Relaxed structures: As

Sheets with different numbers of (0001) layers were taken from layered As, stacked as in the bulk. Each sheet stands free in vacuum, and its atoms and in-plane lattice relaxed.

As (R-3m), relaxed in rev-vdW-DF2 (VASP):
{"group": "R-3m", "cell": {"a": 3.823, "c": 10.39}, "sites": [["As", "6c", 0, 0, 0.2289]]}

As (R-3m), relaxed in PBEsol+D3(BJ) (Quantum ESPRESSO):
{"group": "R-3m", "cell": {"a": 3.752, "c": 9.797}, "sites": [["As", "6c", 0, 0, 0.2326]]}

A sheet of As (R-3m), 1 layer, relaxed in rev-vdW-DF2 (VASP):
2
Lattice="3.5904 0 0 -1.7952 3.1094 0 0 0 14.2937" pbc="T T F"
As 0 2.073 6.444
As 0 0 7.85

A sheet of As (R-3m), 1 layer, relaxed in PBEsol+D3(BJ) (Quantum ESPRESSO):
2
Lattice="3.5282 0 0 -1.7641 3.0555 0 0 0 14.2937" pbc="T T F"
As 0 2.037 6.446
As 0 0 7.847

A sheet of As (R-3m), 2 layers, relaxed in rev-vdW-DF2 (VASP):
4
Lattice="3.6857 0 0 -1.8428 3.1919 0 0 0 17.7565" pbc="T T F"
As 0 2.128 6.316
As 0 0 7.679
As 1.843 1.064 10.077
As 0 2.128 11.44

A sheet of As (R-3m), 2 layers, relaxed in PBEsol+D3(BJ) (Quantum ESPRESSO):
4
Lattice="3.6431 0 0 -1.8216 3.1551 0 0 0 17.7565" pbc="T T F"
As 0 2.103 6.496
As 0 0 7.836
As 1.822 1.052 9.92
As 0 2.103 11.26

A sheet of As (R-3m), 3 layers, relaxed in rev-vdW-DF2 (VASP):
6
Lattice="3.7329 0 0 -1.8664 3.2328 0 0 0 21.2193" pbc="T T F"
As 0 2.155 6.331
As 0 0 7.675
As 1.866 1.078 9.944
As 0 2.155 11.275
As 0 0 13.544
As 1.866 1.078 14.888

A sheet of As (R-3m), 3 layers, relaxed in PBEsol+D3(BJ) (Quantum ESPRESSO):
6
Lattice="3.6772 0 0 -1.8386 3.1845 0 0 0 21.2193" pbc="T T F"
As 0 2.123 6.572
As 0 0 7.903
As 1.839 1.062 9.952
As 0 2.123 11.267
As 0 0 13.316
As 1.839 1.062 14.647

A sheet of As (R-3m), 3 layers, relaxed in r2SCAN+D3(BJ) (GPAW):
6
Lattice="3.675 0 0 -1.8375 3.1826 0 0 0 21.2193" pbc="T T F"
As 0 2.122 6.22
As 0 0 7.541
As 1.837 1.061 9.957
As 0 2.122 11.263
As 0 0 13.678
As 1.837 1.061 14.999

A sheet of As (R-3m), 4 layers, relaxed in rev-vdW-DF2 (VASP):
8
Lattice="3.7525 0 0 -1.8763 3.2498 0 0 0 24.6821" pbc="T T F"
As 0 2.167 6.296
As 0 0 7.629
As 1.876 1.083 9.9
As 0 2.167 11.22
As 0 0 13.462
As 1.876 1.083 14.782
As 0 2.167 17.053
As 0 0 18.386

A sheet of As (R-3m), 4 layers, relaxed in PBEsol+D3(BJ) (Quantum ESPRESSO):
8
Lattice="3.7006 0 0 -1.8503 3.2048 0 0 0 24.6821" pbc="T T F"
As 0 2.137 6.691
As 0 0 8.01
As 1.85 1.068 10.033
As 0 2.137 11.339
As 0 0 13.343
As 1.85 1.068 14.649
As 0 2.137 16.672
As 0 0 17.991

A sheet of As (R-3m), 4 layers, relaxed in r2SCAN+D3(BJ) (GPAW):
8
Lattice="3.6454 0 0 -1.8227 3.157 0 0 0 24.6821" pbc="T T F"
As 0 2.105 5.681
As 0 0 7.018
As 1.823 1.052 9.719
As 0 2.105 11.038
As 0 0 13.644
As 1.823 1.052 14.963
As 0 2.105 17.664
As 0 0 19.001
